Crystal record: Cd4Hg3ZnS8 (Pm)

The starting structure is that of CdS (F-43m), with 3/8 of the Cd replaced by Hg and 1/8 of the Cd replaced by Zn in one ordered arrangement.

r2SCAN: meta-GGA DFT (our DFT code), gave the structure
PBEsol: plane-wave DFT (our DFT code), relaxed for itself
PET-MAD-S 1.6+D3(BJ): machine-learned potential, relaxed for itself

Computing times, on virtual CPUs of a shared AMD EPYC server
Method | k-points | One run
r2SCAN (our DFT code) | 3×6×3 | 1.8 min on 2 CPUs
r2SCAN (VASP) | 3×6×3 | not given
PBEsol (our DFT code) | 3×6×3 | 90 s on 1 CPU
MS-PBEl (VASP) | 3×6×3 | not given
r2SCAN+D3(BJ) (our DFT code) | 3×6×3 | 1.9 min on 2 CPUs
HSE06 (our DFT code) | 2×3×2 | 76 s on 2 CPUs
PET-MAD-S 1.6+D3(BJ) | n/a | under 1 s on 1 CPU
One run is the wall time to compute the 16-atom cell from scratch, at fixed geometry with those k-points, plus any analysis of its bands, orbitals and charges, which differs between methods. Semilocal runs correct the energies, forces and stresses of HSE06 (our DFT code) for a coarse k-mesh, and a single run's time leaves them out.

The formation energy's elemental references include the S8 molecule.

The crystal is monoclinic (Pm). Its primitive cell in POSCAR format:
Cd4Hg3ZnS8
1.0
10.1 0 0.0151
0 4.1154 0
-3.3525 0 9.5389
S Zn Cd Hg
8 1 4 3
Direct
0.6204 0.5 0.6191
0.4819 0 0.2289
0.3812 0.5 0.8957
0.2457 0 0.505
0.1445 0.5 0.1308
0.9982 0 0.751
0.8686 0.5 0.3711
0.7605 0 0.0026
0.3745 0.5 0.1253
0.0134 0 0.0059
0.8736 0.5 0.6238
0.7394 0 0.2455
0.122 0.5 0.3754
0.6285 0.5 0.8736
0.4919 0 0.485
0.2555 0 0.7613

Zn has 4 S at 2.34 to 2.40 Å; Cd has 4 S at 2.53 to 2.56 Å; Hg has 4 S at 2.55 to 2.58 Å.

Formation energy (eV/atom): r2SCAN gives −0.614, PBEsol gives −0.492, PET-MAD-S 1.6+D3(BJ) gives −0.653
Bulk modulus (GPa): PBEsol gives 63, PET-MAD-S 1.6+D3(BJ) gives 62
Shear modulus (GPa): PBEsol gives 18, PET-MAD-S 1.6+D3(BJ) gives 15

At 0 K, PBEsol finds no imaginary vibration at the zone centre.